Relaxed structures: Ba2AgZn3Sn4

One point defect at a time was put into Ba2AgZn3Sn4: Sn vacancy (site 3 of 3); Ba interstitial. The perfect cell has 30 atoms. Its lattice was held, and the atoms relaxed.

Ba2AgZn3Sn4 (P-4m2), relaxed in r2SCAN+SOC:
{"group": "P-4m2", "cell": {"a": 4.767, "c": 11.373}, "sites": [["Ag", "1a", 0, 0, 0], ["Ba", "2g", 0, 0.5, 0.2447], ["Sn", "1c", 0.5, 0.5, 0.5], ["Sn", "1d", 0, 0, 0.5], ["Sn", "2g", 0, 0.5, 0.8708], ["Zn", "1b", 0.5, 0.5, 0], ["Zn", "2g", 0, 0.5, 0.6347]]}

A neutral Sn vacancy (site 3 of 3) in Ba2AgZn3Sn4 (P-4m2), 30-atom cell, relaxed in r2SCAN:
29
Lattice="4.7696 -4.7696 0 9.5392 4.7696 0 0 0 11.3748" pbc="T T T"
Zn 7.154 -2.385 0.01
Sn 2.346 -0.018 1.414
Sn 7.193 0.018 1.414
Sn 11.924 0 1.373
Ba 4.807 -2.379 2.719
Ba 9.502 -2.39 2.719
Ba 9.539 2.385 2.89
Zn 2.373 -0.022 4.125
Zn 7.166 0.022 4.125
Zn 11.924 0 4.106
Sn 4.765 -4.745 5.702
Sn 2.424 -2.396 5.702
Sn 7.154 -2.385 5.693
Sn 4.77 0 5.679
Sn 9.544 -0.025 5.702
Sn 7.115 2.396 5.702
Zn 9.539 2.385 7.212
Zn 4.79 -2.371 7.302
Zn 4.749 2.371 7.302
Ba 11.924 0 8.607
Ba 2.407 -0.024 8.653
Ba 7.132 0.024 8.653
Sn 4.72 -2.542 10.014
Sn 9.589 -2.227 10.014
Ag 9.531 0.738 11.259
Ag 9.548 4.032 11.259
Ag 4.77 0 11.365
Zn 7.271 2.39 11.372
Zn 11.808 2.38 11.372

A neutral Sn vacancy (site 3 of 3) in Ba2AgZn3Sn4 (P-4m2), 30-atom cell, relaxed in PBEsol:
29
Lattice="4.717 -4.717 0 9.4341 4.717 0 0 0 11.2161" pbc="T T T"
Zn 7.076 -2.359 0.014
Sn 11.793 0 1.326
Sn 2.322 -0.021 1.387
Sn 7.112 0.021 1.387
Ba 9.402 -2.372 2.688
Ba 4.749 -2.345 2.688
Ba 9.434 2.359 2.816
Zn 11.793 0 4.032
Zn 2.341 -0.023 4.066
Zn 7.093 0.023 4.066
Sn 7.076 -2.359 5.612
Sn 4.717 0 5.602
Sn 9.442 0.006 5.63
Sn 11.797 2.347 5.634
Sn 7.071 2.37 5.634
Sn 9.427 4.711 5.63
Zn 4.73 -2.357 7.206
Zn 9.421 -2.36 7.206
Zn 9.434 2.359 7.283
Ba 2.395 -0.005 8.527
Ba 7.039 0.005 8.527
Ba 11.793 0 8.469
Sn 4.638 -2.536 9.907
Sn 9.513 -2.181 9.907
Ag 9.426 0.59 11.071
Ag 9.442 4.127 11.071
Ag 4.717 0 11.203
Zn 7.303 2.354 11.156
Zn 11.565 2.363 11.156

A neutral Sn vacancy (site 3 of 3) in Ba2AgZn3Sn4 (P-4m2), 30-atom cell, relaxed in r2SCAN+SOC:
29
Lattice="4.7675 -4.7675 0 9.5349 4.7675 0 0 0 11.3731" pbc="T T T"
Zn 7.151 -2.384 0.009
Sn 2.346 -0.018 1.415
Sn 7.189 0.018 1.415
Sn 11.919 0 1.373
Ba 4.805 -2.378 2.719
Ba 9.497 -2.389 2.719
Ba 9.535 2.384 2.889
Zn 2.371 -0.022 4.124
Zn 7.164 0.022 4.124
Zn 11.919 0 4.105
Sn 4.763 -4.743 5.701
Sn 2.422 -2.395 5.702
Sn 7.151 -2.384 5.692
Sn 4.767 0 5.678
Sn 9.54 -0.025 5.701
Sn 7.113 2.395 5.702
Zn 9.535 2.384 7.214
Zn 4.789 -2.37 7.299
Zn 4.746 2.37 7.299
Ba 11.919 0 8.607
Ba 2.406 -0.025 8.651
Ba 7.129 0.025 8.651
Sn 4.717 -2.539 10.011
Sn 9.585 -2.228 10.011
Ag 9.526 0.737 11.261
Ag 9.544 4.031 11.261
Ag 4.767 0 11.364
Zn 7.268 2.389 11.37
Zn 11.801 2.378 11.37

A neutral Ba interstitial in Ba2AgZn3Sn4 (P-4m2), 30-atom cell, relaxed in r2SCAN:
31
Lattice="4.7696 -4.7696 0 9.5392 4.7696 0 0 0 11.3748" pbc="T T T"
Zn 7.082 -2.206 0.023
Zn 7.227 2.206 0.023
Zn 2.385 -2.385 0.084
Ag 4.886 -0.155 0.089
Ag 9.423 0.155 0.089
Ag 0 0 0.152
Sn 2.494 -0.018 1.497
Sn 11.815 0.018 1.497
Sn 7.154 0 1.639
Ba 4.77 2.385 2.794
Ba 5.417 -2.45 2.978
Ba 8.892 2.45 2.978
Sn 2.385 -2.385 3.173
Zn 11.743 -0.052 4.311
Zn 2.565 0.052 4.311
Zn 7.154 0 4.367
Sn 7.472 -2.362 5.807
Sn 0 0 5.791
Sn 6.836 2.362 5.807
Sn 4.841 -0.069 5.902
Sn 9.468 0.069 5.902
Ba 2.385 -2.385 6.543
Zn 5.331 -2.511 7.322
Zn 8.978 2.511 7.322
Zn 4.77 2.385 7.518
Ba 7.154 0 8.731
Ba 11.841 -0.114 8.991
Ba 2.467 0.114 8.991
Sn 4.732 -2.452 9.913
Sn 9.577 2.452 9.913
Sn 4.77 2.385 10.163

A neutral Ba interstitial in Ba2AgZn3Sn4 (P-4m2), 30-atom cell, relaxed in PBEsol:
31
Lattice="4.717 -4.717 0 9.4341 4.717 0 0 0 11.2161" pbc="T T T"
Zn 6.977 -2.218 0.025
Zn 7.174 2.218 0.025
Zn 2.359 -2.359 0.103
Ag 4.819 -0.171 0.082
Ag 9.332 0.171 0.082
Ag 0 0 0.158
Sn 2.467 -0.003 1.478
Sn 11.684 0.003 1.478
Sn 7.076 0 1.588
Ba 4.717 2.359 2.738
Ba 5.348 -2.411 2.92
Ba 8.803 2.411 2.92
Sn 2.359 -2.359 3.202
Zn 11.623 -0.069 4.264
Zn 7.076 0 4.279
Zn 2.528 0.069 4.264
Sn 7.408 -2.329 5.711
Sn 0 0 5.689
Sn 6.743 2.329 5.711
Sn 4.789 -0.091 5.823
Sn 9.362 0.091 5.823
Ba 2.359 -2.359 6.497
Zn 5.277 -2.488 7.205
Zn 8.874 2.488 7.205
Zn 4.717 2.359 7.437
Ba 7.076 0 8.624
Ba 11.707 -0.115 8.849
Ba 2.444 0.115 8.849
Sn 4.657 -2.439 9.761
Sn 9.494 2.439 9.761
Sn 4.717 2.359 10.055

A neutral Ba interstitial in Ba2AgZn3Sn4 (P-4m2), 30-atom cell, relaxed in r2SCAN+SOC:
31
Lattice="4.7675 -4.7675 0 9.5349 4.7675 0 0 0 11.3731" pbc="T T T"
Zn 7.08 -2.204 0.023
Zn 7.222 2.204 0.023
Zn 2.384 -2.384 0.083
Ag 4.885 -0.155 0.088
Ag 9.417 0.155 0.088
Ag 0 0 0.153
Sn 2.494 -0.017 1.497
Sn 11.808 0.017 1.497
Sn 7.151 0 1.64
Ba 4.767 2.384 2.796
Ba 5.415 -2.449 2.978
Ba 8.888 2.449 2.978
Sn 2.384 -2.384 3.171
Zn 11.739 -0.05 4.31
Zn 2.563 0.05 4.31
Zn 7.151 0 4.367
Sn 7.469 -2.363 5.807
Sn 0 0 5.792
Sn 6.834 2.363 5.807
Sn 4.838 -0.07 5.9
Sn 9.464 0.07 5.9
Ba 2.384 -2.384 6.542
Zn 5.328 -2.509 7.322
Zn 8.974 2.509 7.322
Zn 4.767 2.384 7.516
Ba 7.151 0 8.728
Ba 11.836 -0.114 8.989
Ba 2.467 0.114 8.989
Sn 4.73 -2.451 9.911
Sn 9.572 2.451 9.911
Sn 4.767 2.384 10.16
